Au4Si3Sb (I4/mmm)

This crystal was modelled from Au4Sn3Sb (I4/mmm) by replacing Sn by Si.

We optimised the atoms and lattice with plane-wave r2SCAN in VASP, keeping the symmetry. For comparison we relaxed it with PBEsol (VASP) and the machine-learned potential PET-OMat-S.

Computing times, on virtual CPUs of a shared AMD EPYC server
Method | k-points | One run
r2SCAN (VASP) | 10×10×10 | 4.1 min on 4 CPUs
PBEsol (VASP) | 10×10×10 | 3.6 min on 2 CPUs
PET-OMat-S | n/a | under 1 s on 1 CPU
One run is the wall time to compute the 8-atom cell from scratch, at fixed geometry with those k-points, plus any analysis of its bands, orbitals and charges, which differs between methods.

A machine-learned potential finds that this structure, once disturbed, distorts and gains at least 51 meV per atom. The density of states is a broadened average over interpolated bands, and can be 20% or more from the value at the Fermi level itself.

The crystal is tetragonal (I4/mmm). Its primitive cell in POSCAR format:
Au4Si3Sb
1.0
-2.6909 2.6909 5.2981
2.6909 -2.6909 5.2981
2.6909 2.6909 -5.2981
Si Sb Au
3 1 4
Direct
0 0 0
0.75 0.25 0.5
0.25 0.75 0.5
0.5 0.5 0
0.5 0 0.5
0 0.5 0.5
0.2326 0.2326 0
0.7674 0.7674 0

Property | Method and value
Formation energy (eV/atom) | r2SCAN gives 0.201, PBEsol gives 0.097, PET-OMat-S gives 0.141
Volume per atom (Å³) | r2SCAN gives 19.18, PBEsol gives 18.74, PET-OMat-S gives 19.63
Bulk modulus (GPa) | PET-OMat-S gives 86
Density of states at E_F (states/eV per atom) | r2SCAN gives 0.40, PBEsol gives 0.41

It has no band gap in r2SCAN, and the states at the Fermi level are mainly Au d, Si p and Au p.

At 0 K, PET-OMat-S finds it unstable, with imaginary vibration at the zone centre (down to 28i cm⁻¹). In r2SCAN it is unstable against its elements.